Relaxed structures: TiNbSi2

Films of TiNbSi2 with (100) faces were cut to different thicknesses. Each has the bulk's composition, and bare surfaces. Indices refer to the conventional cell of the ordered crystal (Immm). The in-plane lattice was held at the bulk's, and all atoms relaxed.

The (100) surface of TiNbSi2 (Immm), 7.2 Å film, relaxed in PBE (GPAW):
16
Lattice="4.5446 0 0 0 7.5406 0 0 0 18.3712" pbc="T T F"
Nb 2.042 0 6.523
Si 4.314 1.795 6.485
Ti 2.042 3.77 6.508
Si 4.314 5.746 6.485
Si 2.042 1.893 8.215
Si 2.042 5.647 8.215
Nb 4.314 3.77 8.306
Ti 4.314 0 8.381
Ti 2.042 3.77 9.991
Nb 2.042 0 10.065
Si 4.314 1.877 10.156
Si 4.314 5.664 10.156
Nb 4.314 3.77 11.848
Ti 4.314 0 11.863
Si 2.042 1.975 11.886
Si 2.042 5.565 11.886
